Crystal record: Hf2AlC (R-3m)

This crystal was derived from Ti2AlC (R-3m) by replacing Ti by Hf.

How was it computed?
The geometry is from r2SCAN (our DFT code, 500 eV cutoff) under symmetry constraints. Values from the hybrid HSE06 (our DFT code) follow a separate relaxation.

Computing times, on virtual CPUs of a shared AMD EPYC server
Method | k-points | One run
r2SCAN (our DFT code) | 15×15×15 | 83 s on 1 CPU
OFR2 (VASP) | 15×15×15 | not given
r2SCAN+SOC (our DFT code) | 15×15×15 | 2 min on 2 CPUs
HSE06 (our DFT code) | 12×12×12 | 30 s on 12 CPUs
One run is the wall time to compute the 4-atom cell from scratch, at fixed geometry with those k-points, plus any analysis of its bands, orbitals and charges, which differs between methods.

The formation energy's elemental references include diamond-cubic C. The plasma energy is the unscreened one, from the bands' slopes on the Fermi surface, which was sampled on a fine grid of its own, and not on the k-mesh. It is not the plasmon's energy, which is shifted by transitions between bands. Among metals that have been measured, Drude fits to optical data mostly come within 10% of such values for simple and noble metals. They are up to about 40% lower for transition metals and their compounds, and lower still for strongly correlated ones. The mean over directions is a root mean square, and can be far from the value in any one direction: here the values in the basal plane and along c differ by a factor of up to 2.2. Spin-orbit coupling can matter with Hf: in tests on metals with 5d elements, it lowered the plasma energy by 5% typically and 17% at most. The resistivity is only the part that phonons cause in a perfect, ordered crystal, by the Boltzmann equation with harmonic phonons and no thermal expansion. In tests, half of 74 compounds measured 1.1 to 2 times r2SCAN's value, or 1.2 to 2.1 times PBEsol's, in part from their defects. A quarter measured more, carbides often several times as much, and a few about a third less than was computed. Spin-orbit coupling is left out, and can matter with Hf: in tests with Ta, W, Re, Ir and Pt, leaving it out put the resistivity 4 to 36% low. The mean over directions is the inverse of the mean conductivity, and is near a polycrystal's value. HSE06 tends to make a metal's bands too wide and its moments too large, so a GGA is often nearer to measurement.

Where are the atoms?
The crystal is trigonal (R-3m). Its primitive cell in JSON:
{"lattice_angstrom": [[-3.2638, 0.0, 0.0], [1.6319, -2.8265, 0.0], [1.6319, 0.9422, 7.1643]], "species": ["C", "Al", "Hf", "Hf"], "fractional": [[0.0, 0.5, 0.5], [0.0, 0.0, 0.0], [0.4497, 0.2248, 0.6745], [0.5503, 0.7752, 0.3255]]}

What does the calculation predict?
Property | Method and value
Formation energy (eV/atom) | r2SCAN gives −0.760, HSE06 gives −0.755
Volume per atom (Å³) | r2SCAN gives 16.52, HSE06 gives 16.61
Resistivity from phonons at 300 K (mean over directions), in μΩ cm | r2SCAN gives 17.3
Drude plasma energy (mean over directions), in eV | r2SCAN gives 4.29

It has no band gap in r2SCAN, and the states at the Fermi level are mainly Hf d. It has none in HSE06 either.

What has been measured?
A sample of this composition has been made, with a cell that fits P63/mmc (quoted by Meng et al., 2025).

What is known of its stability?
At 0 K, r2SCAN finds no imaginary vibration in a supercell of 500 atoms.